Relaxed structures: SnSTe

Hydrostatic pressure was applied to SnSTe. The atoms and the lattice relaxed at each pressure.

SnSTe (P3m1), relaxed in PBE+D3(BJ) (Quantum ESPRESSO):
{"group": "P3m1", "cell": {"a": 3.884, "c": 23.929}, "sites": [["S", "1a", 0, 0, 0.3884], ["S", "1a", 0, 0, 0.8643], ["S", "1b", "1/3", "2/3", 0.7456], ["S", "1c", "2/3", "1/3", 0.6356], ["Sn", "1a", 0, 0, 0.053], ["Sn", "1a", 0, 0, 0.5767], ["Sn", "1c", "2/3", "1/3", 0.3283], ["Sn", "1c", "2/3", "1/3", 0.8041], ["Te", "1b", "1/3", "2/3", 0.2488], ["Te", "1b", "1/3", "2/3", 0.4974], ["Te", "1b", "1/3", "2/3", 0.9751], ["Te", "1c", "2/3", "1/3", 0.1326]]}

SnSTe (P3m1), relaxed in vdW-DF-cx (VASP):
{"group": "P3m1", "cell": {"a": 3.875, "c": 24.246}, "sites": [["S", "1a", 0, 0, 0.3881], ["S", "1a", 0, 0, 0.8636], ["S", "1b", "1/3", "2/3", 0.7461], ["S", "1c", "2/3", "1/3", 0.6354], ["Sn", "1a", 0, 0, 0.0524], ["Sn", "1a", 0, 0, 0.5768], ["Sn", "1c", "2/3", "1/3", 0.3285], ["Sn", "1c", "2/3", "1/3", 0.8041], ["Te", "1b", "1/3", "2/3", 0.2505], ["Te", "1b", "1/3", "2/3", 0.4985], ["Te", "1b", "1/3", "2/3", 0.9753], ["Te", "1c", "2/3", "1/3", 0.1308]]}

SnSTe (P3m1), at 2 GPa, relaxed in PBE+D3(BJ) (Quantum ESPRESSO):
{"group": "P3m1", "cell": {"a": 3.852, "c": 23.196}, "sites": [["S", "1a", 0, 0, 0.3917], ["S", "1a", 0, 0, 0.8657], ["S", "1b", "1/3", "2/3", 0.7428], ["S", "1c", "2/3", "1/3", 0.6386], ["Sn", "1a", 0, 0, 0.0516], ["Sn", "1a", 0, 0, 0.5781], ["Sn", "1c", "2/3", "1/3", 0.3297], ["Sn", "1c", "2/3", "1/3", 0.8032], ["Te", "1b", "1/3", "2/3", 0.247], ["Te", "1b", "1/3", "2/3", 0.4961], ["Te", "1b", "1/3", "2/3", 0.9713], ["Te", "1c", "2/3", "1/3", 0.1341]]}

SnSTe (P3m1), at 2 GPa, relaxed in vdW-DF-cx (VASP):
{"group": "P3m1", "cell": {"a": 3.846, "c": 23.401}, "sites": [["S", "1a", 0, 0, 0.3914], ["S", "1a", 0, 0, 0.865], ["S", "1b", "1/3", "2/3", 0.7429], ["S", "1c", "2/3", "1/3", 0.6384], ["Sn", "1a", 0, 0, 0.0515], ["Sn", "1a", 0, 0, 0.5781], ["Sn", "1c", "2/3", "1/3", 0.3296], ["Sn", "1c", "2/3", "1/3", 0.8031], ["Te", "1b", "1/3", "2/3", 0.248], ["Te", "1b", "1/3", "2/3", 0.4969], ["Te", "1b", "1/3", "2/3", 0.9718], ["Te", "1c", "2/3", "1/3", 0.1332]]}

SnSTe (P3m1), at 4 GPa, relaxed in PBE+D3(BJ) (Quantum ESPRESSO):
{"group": "P3m1", "cell": {"a": 3.821, "c": 22.798}, "sites": [["S", "1a", 0, 0, 0.3936], ["S", "1a", 0, 0, 0.8664], ["S", "1b", "1/3", "2/3", 0.7411], ["S", "1c", "2/3", "1/3", 0.6403], ["Sn", "1a", 0, 0, 0.0509], ["Sn", "1a", 0, 0, 0.5789], ["Sn", "1c", "2/3", "1/3", 0.3305], ["Sn", "1c", "2/3", "1/3", 0.8027], ["Te", "1b", "1/3", "2/3", 0.2459], ["Te", "1b", "1/3", "2/3", 0.4955], ["Te", "1b", "1/3", "2/3", 0.9692], ["Te", "1c", "2/3", "1/3", 0.1349]]}

SnSTe (P3m1), at 4 GPa, relaxed in vdW-DF-cx (VASP):
{"group": "P3m1", "cell": {"a": 3.816, "c": 22.962}, "sites": [["S", "1a", 0, 0, 0.3933], ["S", "1a", 0, 0, 0.8659], ["S", "1b", "1/3", "2/3", 0.7413], ["S", "1c", "2/3", "1/3", 0.6404], ["Sn", "1a", 0, 0, 0.0507], ["Sn", "1a", 0, 0, 0.579], ["Sn", "1c", "2/3", "1/3", 0.3303], ["Sn", "1c", "2/3", "1/3", 0.8027], ["Te", "1b", "1/3", "2/3", 0.2467], ["Te", "1b", "1/3", "2/3", 0.4962], ["Te", "1b", "1/3", "2/3", 0.9694], ["Te", "1c", "2/3", "1/3", 0.1342]]}

SnSTe (P3m1), at 6 GPa, relaxed in PBE+D3(BJ) (Quantum ESPRESSO):
{"group": "P3m1", "cell": {"a": 3.789, "c": 22.539}, "sites": [["S", "1a", 0, 0, 0.3949], ["S", "1a", 0, 0, 0.8669], ["S", "1b", "1/3", "2/3", 0.7399], ["S", "1c", "2/3", "1/3", 0.6416], ["Sn", "1a", 0, 0, 0.0504], ["Sn", "1a", 0, 0, 0.5796], ["Sn", "1c", "2/3", "1/3", 0.331], ["Sn", "1c", "2/3", "1/3", 0.8023], ["Te", "1b", "1/3", "2/3", 0.2452], ["Te", "1b", "1/3", "2/3", 0.4951], ["Te", "1b", "1/3", "2/3", 0.9676], ["Te", "1c", "2/3", "1/3", 0.1355]]}

SnSTe (P3m1), at 6 GPa, relaxed in vdW-DF-cx (VASP):
{"group": "P3m1", "cell": {"a": 3.785, "c": 22.688}, "sites": [["S", "1a", 0, 0, 0.3946], ["S", "1a", 0, 0, 0.8665], ["S", "1b", "1/3", "2/3", 0.74], ["S", "1c", "2/3", "1/3", 0.6416], ["Sn", "1a", 0, 0, 0.0503], ["Sn", "1a", 0, 0, 0.5796], ["Sn", "1c", "2/3", "1/3", 0.3308], ["Sn", "1c", "2/3", "1/3", 0.8023], ["Te", "1b", "1/3", "2/3", 0.2459], ["Te", "1b", "1/3", "2/3", 0.4956], ["Te", "1b", "1/3", "2/3", 0.9679], ["Te", "1c", "2/3", "1/3", 0.1348]]}
